Relaxed structures: Mn3Co4Pt

In Mn3Co4Pt, one Co atom in 16 (site 3 of 3) was replaced by Ga or Pd. All runs used one cell of 32 atoms, in which the atoms and the lattice relaxed.

Ga substituting for Co (site 3 of 3) in Mn3Co4Pt (P-4m2), 1 in 16, spin-polarized, relaxed in r2SCAN (doubtful):
{"group": "I-4m2", "cell": {"a": 7.344, "c": 14.942}, "sites": [["Co", "2b", 0, 0, 0.5], ["Co", "4f", 0, 0.5, 0.5012], ["Co", "8g", 0.2493, 0.2493, 0.5], ["Co", "8i", 0, 0.2501, 0.3838], ["Co", "8i", 0, 0.2546, 0.8818], ["Ga", "2a", 0, 0, 0], ["Mn", "8h", 0.2497, 0.2503, 0.75], ["Mn", "8i", 0, 0.249, 0.6177], ["Mn", "8i", 0, 0.2552, 0.1194], ["Pt", "2c", 0, 0.5, 0.25], ["Pt", "2d", 0, 0.5, 0.75], ["Pt", "4e", 0, 0, 0.2499]]}

Ga substituting for Co (site 3 of 3) in Mn3Co4Pt (P-4m2), 1 in 16, spin-polarized, relaxed in PBEsol (doubtful):
{"group": "I-4m2", "cell": {"a": 7.165, "c": 14.225}, "sites": [["Co", "2a", 0, 0, 0], ["Co", "4f", 0, 0.5, 0.5005], ["Co", "8g", 0.2451, 0.2451, 0], ["Co", "8i", 0, 0.2492, 0.8831], ["Co", "8i", 0, 0.2525, 0.381], ["Ga", "2b", 0, 0, 0.5], ["Mn", "8h", 0.2493, 0.2507, 0.25], ["Mn", "8i", 0, 0.2514, 0.1191], ["Mn", "8i", 0, 0.256, 0.6218], ["Pt", "2c", 0, 0.5, 0.25], ["Pt", "2d", 0, 0.5, 0.75], ["Pt", "4e", 0, 0, 0.2501]]}

Pd substituting for Co (site 3 of 3) in Mn3Co4Pt (P-4m2), 1 in 16, spin-polarized, relaxed in r2SCAN (doubtful):
{"group": "I-4m2", "cell": {"a": 7.331, "c": 15.137}, "sites": [["Co", "2b", 0, 0, 0.5], ["Co", "4f", 0, 0.5, 0.5007], ["Co", "8g", 0.2456, 0.2456, 0.5], ["Co", "8i", 0, 0.2488, 0.386], ["Co", "8i", 0, 0.2618, 0.8843], ["Mn", "8h", 0.2496, 0.2504, 0.25], ["Mn", "8i", 0, 0.2469, 0.622], ["Mn", "8i", 0, 0.2543, 0.1208], ["Pd", "2a", 0, 0, 0], ["Pt", "2c", 0, 0.5, 0.25], ["Pt", "2d", 0, 0.5, 0.75], ["Pt", "4e", 0, 0, 0.2474]]}

Pd substituting for Co (site 3 of 3) in Mn3Co4Pt (P-4m2), 1 in 16, spin-polarized, relaxed in PBEsol (doubtful):
{"group": "I-4m2", "cell": {"a": 7.181, "c": 14.268}, "sites": [["Co", "2b", 0, 0, 0.5], ["Co", "4f", 0, 0.5, 0.0001], ["Co", "8g", 0.2446, 0.2446, 0.5], ["Co", "8i", 0, 0.2489, 0.3835], ["Co", "8i", 0, 0.2563, 0.8803], ["Mn", "8h", 0.2497, 0.2503, 0.75], ["Mn", "8i", 0, 0.2497, 0.6191], ["Mn", "8i", 0, 0.2549, 0.1216], ["Pd", "2a", 0, 0, 0], ["Pt", "2c", 0, 0.5, 0.25], ["Pt", "2d", 0, 0.5, 0.75], ["Pt", "4e", 0, 0, 0.2497]]}
